Relaxed structures: Nb4VN5

One point defect at a time was put into Nb4VN5: N vacancy (site 1 of 3); V vacancy; H interstitial. The perfect cell has 40 atoms. Its lattice was held, and the atoms relaxed.

Nb4VN5 (P-6m2), relaxed in r2SCAN:
{"group": "P-6m2", "cell": {"a": 2.918, "c": 14.142}, "sites": [["N", "1a", 0, 0, 0], ["N", "2g", 0, 0, 0.204], ["N", "2g", 0, 0, 0.4085], ["Nb", "2h", "1/3", "2/3", 0.1021], ["Nb", "2h", "1/3", "2/3", 0.3065], ["V", "1d", "1/3", "2/3", 0.5]]}

Nb4VN5 (P-6m2), relaxed in r2SCAN+rVV10:
{"group": "P-6m2", "cell": {"a": 2.912, "c": 14.123}, "sites": [["N", "1a", 0, 0, 0], ["N", "2g", 0, 0, 0.204], ["N", "2g", 0, 0, 0.4086], ["Nb", "2h", "1/3", "2/3", 0.1021], ["Nb", "2h", "1/3", "2/3", 0.3065], ["V", "1d", "1/3", "2/3", 0.5]]}

A neutral N vacancy (site 1 of 3) in Nb4VN5 (P-6m2), 40-atom cell, relaxed in r2SCAN:
{"group": "P3m1", "cell": {"a": 5.836, "c": 14.142}, "sites": [["N", "1a", 0, 0, 0.0012], ["N", "1a", 0, 0, 0.2044], ["N", "1a", 0, 0, 0.4079], ["N", "1a", 0, 0, 0.5904], ["N", "3d", 0, 0.5, 0.5914], ["N", "3d", 0.0001, 0.5001, 0.204], ["N", "3d", 0.0001, 0.5001, 0.4084], ["N", "3d", 0.0007, 0.5003, 0], ["N", "3d", 0.0007, 0.5004, 0.7961], ["Nb", "1c", "2/3", "1/3", 0.1029], ["Nb", "1c", "2/3", "1/3", 0.3066], ["Nb", "1c", "2/3", "1/3", 0.6939], ["Nb", "1c", "2/3", "1/3", 0.8974], ["Nb", "3d", 0.1663, 0.3326, 0.8996], ["Nb", "3d", 0.1664, 0.3328, 0.1026], ["Nb", "3d", 0.1665, 0.3331, 0.6917], ["Nb", "3d", 0.1667, 0.3334, 0.3066], ["V", "1c", "2/3", "1/3", 0.4992], ["V", "3d", 0.1663, 0.3325, 0.4997]]}

A neutral N vacancy (site 1 of 3) in Nb4VN5 (P-6m2), 40-atom cell, relaxed in PBEsol:
{"group": "P3m1", "cell": {"a": 5.8, "c": 14.05}, "sites": [["N", "1a", 0, 0, 0.0007], ["N", "1a", 0, 0, 0.2044], ["N", "1a", 0, 0, 0.408], ["N", "1a", 0, 0, 0.5909], ["N", "3d", 0.0002, 0.5001, 0.2039], ["N", "3d", 0.0002, 0.5001, 0.5913], ["N", "3d", 0.0002, 0.5001, 0.4085], ["N", "3d", 0.0004, 0.5002, 0.7961], ["N", "3d", 0.0009, 0.5005, 0.0001], ["Nb", "1c", "2/3", "1/3", 0.1028], ["Nb", "1c", "2/3", "1/3", 0.3065], ["Nb", "1c", "2/3", "1/3", 0.6938], ["Nb", "1c", "2/3", "1/3", 0.8974], ["Nb", "3d", 0.1663, 0.3326, 0.8994], ["Nb", "3d", 0.1664, 0.3328, 0.1025], ["Nb", "3d", 0.1665, 0.3331, 0.6919], ["Nb", "3d", 0.1667, 0.3334, 0.3065], ["V", "1c", "2/3", "1/3", 0.4992], ["V", "3d", 0.1664, 0.3327, 0.4998]]}

A neutral N vacancy (site 1 of 3) in Nb4VN5 (P-6m2), 40-atom cell, relaxed in r2SCAN+rVV10:
{"group": "P3m1", "cell": {"a": 5.824, "c": 14.123}, "sites": [["N", "1a", 0, 0, 0.0012], ["N", "1a", 0, 0, 0.2044], ["N", "1a", 0, 0, 0.4079], ["N", "1a", 0, 0, 0.5903], ["N", "3d", 0, 0.5, 0.5914], ["N", "3d", 0.0001, 0.5001, 0.204], ["N", "3d", 0.0002, 0.5001, 0.4085], ["N", "3d", 0.0007, 0.5003, 0], ["N", "3d", 0.0007, 0.5004, 0.796], ["Nb", "1c", "2/3", "1/3", 0.1028], ["Nb", "1c", "2/3", "1/3", 0.3066], ["Nb", "1c", "2/3", "1/3", 0.6938], ["Nb", "1c", "2/3", "1/3", 0.8974], ["Nb", "3d", 0.1662, 0.3324, 0.8995], ["Nb", "3d", 0.1664, 0.3328, 0.1026], ["Nb", "3d", 0.1664, 0.3329, 0.6918], ["Nb", "3d", 0.1667, 0.3334, 0.3066], ["V", "1c", "2/3", "1/3", 0.4992], ["V", "3d", 0.1663, 0.3326, 0.4997]]}

A neutral V vacancy in Nb4VN5 (P-6m2), 40-atom cell, spin-polarized, relaxed in r2SCAN:
{"group": "P-6m2", "cell": {"a": 5.836, "c": 14.142}, "sites": [["N", "1c", "1/3", "2/3", 0], ["N", "2h", "1/3", "2/3", 0.203], ["N", "2h", "1/3", "2/3", 0.4095], ["N", "3j", 0.3319, 0.166, 0], ["N", "6n", 0.3323, 0.1661, 0.2056], ["N", "6n", 0.3555, 0.1777, 0.4053], ["Nb", "2g", 0, 0, 0.104], ["Nb", "2g", 0, 0, 0.3171], ["Nb", "6n", 0.0003, 0.5001, 0.1027], ["Nb", "6n", 0.5013, 0.0025, 0.3071], ["V", "3k", 0.5087, 0.0174, 0.5]]}

A neutral V vacancy in Nb4VN5 (P-6m2), 40-atom cell, spin-polarized, relaxed in PBEsol:
{"group": "P-6m2", "cell": {"a": 5.8, "c": 14.05}, "sites": [["N", "1c", "1/3", "2/3", 0], ["N", "2h", "1/3", "2/3", 0.2031], ["N", "2h", "1/3", "2/3", 0.4093], ["N", "3j", 0.3317, 0.1658, 0], ["N", "6n", 0.3316, 0.1658, 0.2058], ["N", "6n", 0.3555, 0.1777, 0.4057], ["Nb", "2g", 0, 0, 0.104], ["Nb", "2g", 0, 0, 0.3172], ["Nb", "6n", 0.0002, 0.5001, 0.1027], ["Nb", "6n", 0.5013, 0.0027, 0.3071], ["V", "3k", 0.508, 0.0159, 0.5]]}

A neutral V vacancy in Nb4VN5 (P-6m2), 40-atom cell, spin-polarized, relaxed in r2SCAN+rVV10:
{"group": "P-6m2", "cell": {"a": 5.824, "c": 14.123}, "sites": [["N", "1c", "1/3", "2/3", 0], ["N", "2h", "1/3", "2/3", 0.203], ["N", "2h", "1/3", "2/3", 0.4097], ["N", "3j", 0.3319, 0.1659, 0], ["N", "6n", 0.3322, 0.1661, 0.2056], ["N", "6n", 0.355, 0.1775, 0.4056], ["Nb", "2g", 0, 0, 0.104], ["Nb", "2g", 0, 0, 0.3172], ["Nb", "6n", 0.0002, 0.5001, 0.1027], ["Nb", "6n", 0.5012, 0.0025, 0.3071], ["V", "3k", 0.5082, 0.0165, 0.5]]}

A neutral H interstitial in Nb4VN5 (P-6m2), 40-atom cell, relaxed in r2SCAN:
{"group": "P-6m2", "cell": {"a": 5.836, "c": 14.142}, "sites": [["H", "1f", "2/3", "1/3", 0.5], ["N", "1c", "1/3", "2/3", 0], ["N", "2h", "1/3", "2/3", 0.204], ["N", "2h", "1/3", "2/3", 0.4082], ["N", "3j", 0.3335, 0.1668, 0], ["N", "6n", 0.3268, 0.1634, 0.4065], ["N", "6n", 0.3338, 0.1669, 0.2038], ["Nb", "2g", 0, 0, 0.1018], ["Nb", "2g", 0, 0, 0.3054], ["Nb", "6n", 0, 0.5, 0.3062], ["Nb", "6n", 0.5, 0, 0.102], ["V", "1b", 0, 0, 0.5], ["V", "3k", 0.0079, 0.504, 0.5]]}

A neutral H interstitial in Nb4VN5 (P-6m2), 40-atom cell, relaxed in PBEsol:
{"group": "P-6m2", "cell": {"a": 5.8, "c": 14.05}, "sites": [["H", "1f", "2/3", "1/3", 0.5], ["N", "1c", "1/3", "2/3", 0], ["N", "2h", "1/3", "2/3", 0.204], ["N", "2h", "1/3", "2/3", 0.4081], ["N", "3j", 0.3336, 0.1668, 0], ["N", "6n", 0.3275, 0.1638, 0.4067], ["N", "6n", 0.3338, 0.1669, 0.2038], ["Nb", "2g", 0, 0, 0.1019], ["Nb", "2g", 0, 0, 0.3055], ["Nb", "6n", 0, 0.5, 0.102], ["Nb", "6n", 0.5, 0, 0.3062], ["V", "1b", 0, 0, 0.5], ["V", "3k", 0.0081, 0.504, 0.5]]}

A neutral H interstitial in Nb4VN5 (P-6m2), 40-atom cell, relaxed in r2SCAN+rVV10:
{"group": "P-6m2", "cell": {"a": 5.824, "c": 14.123}, "sites": [["H", "1f", "2/3", "1/3", 0.5], ["N", "1c", "1/3", "2/3", 0], ["N", "2h", "1/3", "2/3", 0.204], ["N", "2h", "1/3", "2/3", 0.4083], ["N", "3j", 0.3335, 0.1668, 0], ["N", "6n", 0.3269, 0.1634, 0.4066], ["N", "6n", 0.3338, 0.1669, 0.2038], ["Nb", "2g", 0, 0, 0.1018], ["Nb", "2g", 0, 0, 0.3054], ["Nb", "6n", 0, 0.5, 0.102], ["Nb", "6n", 0, 0.5, 0.3062], ["V", "1b", 0, 0, 0.5], ["V", "3k", 0.008, 0.504, 0.5]]}
